Sn3Pt2S8Se2 (P3m1)

The starting structure is that of SnS2 (P-3m1), with 2/5 of the Sn replaced by Pt and 1/5 of the S replaced by Se in one ordered arrangement.

How was it computed?
The geometry is from r2SCAN+D3(BJ) (our DFT code, 500 eV cutoff) under symmetry constraints. Values from the hybrid HSE06+D3(BJ) (our DFT code) follow a separate relaxation.

Computing times, on virtual CPUs of a shared AMD EPYC server
Method | k-points | One run
r2SCAN+D3(BJ) (our DFT code) | 9×9×1 | 71 s on 1 CPU
r2SCAN+rVV10+SOC (our DFT code) | 9×9×1 | 94 s on 4 CPUs
DD-r2SCANH (VASP) | 5×5×1 | not given
HSE06+D3(BJ) (our DFT code) | 4×4×1 | 1.7 min on 1 CPU
One run is the wall time to compute the 15-atom cell from scratch, at fixed geometry with those k-points, plus any analysis of its bands, orbitals and charges, which differs between methods. One run of DD-r2SCANH (VASP) leaves out the run for its permittivity. Semilocal runs correct the energies, forces and stresses of HSE06+D3(BJ) (our DFT code) for a coarse k-mesh, and a single run's time leaves them out.

Spin-orbit coupling is left out of the properties listed below, though the crystal holds Pt. The formation energy's elemental references include the S8 molecule. HSE06+D3(BJ) (our DFT code): In tests on layered crystals, this functional made a layer's own lattice about 1% too small, and put the layers about 3% too close. The HSE06+D3(BJ) k-mesh is coarse, which can put its gap about 0.05 eV off.

Where are the atoms?
The crystal is trigonal (P3m1). Its primitive cell in POSCAR format:
Sn3Pt2S8Se2
1.0
1.8216 3.1551 0
1.8216 -3.1551 0
0 0 -28.5014
S Se Sn Pt
8 2 3 2
Direct
0.3333 0.6667 0.0531
0.6667 0.3333 0.1527
0.3333 0.6667 0.2557
0.6667 0.3333 0.3554
0.3333 0.6667 0.4379
0.6667 0.3333 0.5378
0.3333 0.6667 0.6408
0.6667 0.3333 0.7469
0.3333 0.6667 0.8557
0.6667 0.3333 0.9646
0 0 0.2041
0 0 0.5892
0 0 0.7985
0 0 0.0111
0 0 0.3966

What does the calculation predict?
Band gap (eV): r2SCAN+D3(BJ) gives 0.64, HSE06+D3(BJ) gives 0.96
Formation energy (eV/atom): r2SCAN+D3(BJ) gives −0.528, HSE06+D3(BJ) gives −0.544
Volume per atom (Å³): r2SCAN+D3(BJ) gives 21.84, HSE06+D3(BJ) gives 20.49
Bulk modulus (GPa): HSE06+D3(BJ) gives 50

In r2SCAN+D3(BJ) the gap is indirect; the valence edge is mainly S p; the conduction edge is mainly Sn s and S p. Local-orbital LDA in the program SIESTA disagrees on the band gap, giving 0.00 eV. rVV10 in our DFT code disagrees on the band gap, giving 0.13 eV.

What is known of its stability?
At 0 K, r2SCAN+D3(BJ) finds no imaginary vibration at the zone centre.